Magnetic moments of Ag5VO4 (Pmn21)

The starting structure is that of Na5MnO4 (Pmn21), with Mn replaced by V, and Na replaced by Ag.

VASP relaxed the atoms and the lattice in PBE+U, with PBE PAW potentials (O, V_pv, Ag), a 520 eV cutoff, Gaussian smearing of 0.05 eV, U = 3.25 eV on V d and 3×4×4 k-points along the computed cell's own vectors. r2SCAN was run once at that geometry, with no U, from the same starting spins. The spins are collinear and spin–orbit coupling is left out, so no moment has an orbital part. An atom's moment is the part within a sphere round it, so the atoms' moments needn't add up to the cell's.

Computing times, on virtual CPUs of a shared server
Method | k-points | Work | Runs | Total CPU time
PBE+U (VASP) | 3×4×4 | 1 cell of 20 atoms, relaxed | 16 | 7 h
r2SCAN (VASP) | 3×4×4 | 1 cell of 20 atoms, fixed geometry | 1 | 82 min
A total includes any relaxation, mostly from another method's geometry, and further runs for band edges, spin states, other properties or references, whose cells and meshes can differ.

A machine-learned potential finds that the relaxed structure, once disturbed, distorts and gains about 88 meV per atom or more. The atoms moved far, or the cell changed much in shape, as it relaxed. So its bonds may not be those of the starting structure. The PBE+U formation energy is against the pure elements, each relaxed by the same method but with no U on V. It includes the fitted corrections of Wang et al. (2021) that the Materials Project uses: −0.687 eV for each O and −1.700 eV for each V. In a test on known compounds, such values lay typically 0.05 eV per atom from measured enthalpies, and over 0.18 in one case of ten. It doesn't show whether the crystal is stable against other compounds.

Net spin moment of the 20-atom cell: PBE+U gives 0.00 μB, r2SCAN gives 0.01 μB
Formation energy: PBE+U gives −0.871 eV/atom
Volume: PBE+U gives 16.16 Å³ per atom

In PBE+U the state given has no atom with a moment of 0.1 μB or more, and a gap at the computed k-points. Its spins started with sizes of 3 μB on V. The crystal was first relaxed from a start with parallel spins, and one other pattern of signs was then tried at that geometry. That ended with much the same moments as the first. An order that wasn't tried may lie lower. The relaxation kept the symmetry of the atoms and their starting spins. Any distortions of under 0.02 Å were then averaged out.

The crystal is orthorhombic (Pmn21). Its 20-atom cell in extended XYZ format, in Å:
20
Lattice="7.8934 0 0 0 6.17 0 0 0 6.6372" pbc="T T T"
O 3.947 6.022 3.044
O 0 0.148 6.362
O 3.947 2.449 1.867
O 0 3.721 5.185
O 5.365 2.059 4.338
O 6.475 4.111 1.019
O 1.419 4.111 1.019
O 2.528 2.059 4.338
V 3.947 1.587 3.376
V 0 4.583 0.058
Ag 3.947 4.753 0.931
Ag 0 1.417 4.249
Ag 5.325 4.153 5.124
Ag 1.378 2.017 1.805
Ag 2.568 4.153 5.124
Ag 6.515 2.017 1.805
Ag 1.412 5.633 2.83
Ag 6.482 5.633 2.83
Ag 5.358 0.537 6.148
Ag 2.535 0.537 6.148

Spin moments in μB, in the same order of atoms:
PBE+U: 0.00 0.00 0.00 0.00 0.00 0.00 0.00 0.00 0.00 0.00 0.00 0.00 0.00 0.00 0.00 0.00 0.00 0.00 0.00 0.00
r2SCAN: 0.00 0.00 0.00 0.00 0.00 0.00 0.00 0.00 0.00 0.00 0.00 0.00 0.00 0.00 0.00 0.00 0.00 0.00 0.00 0.00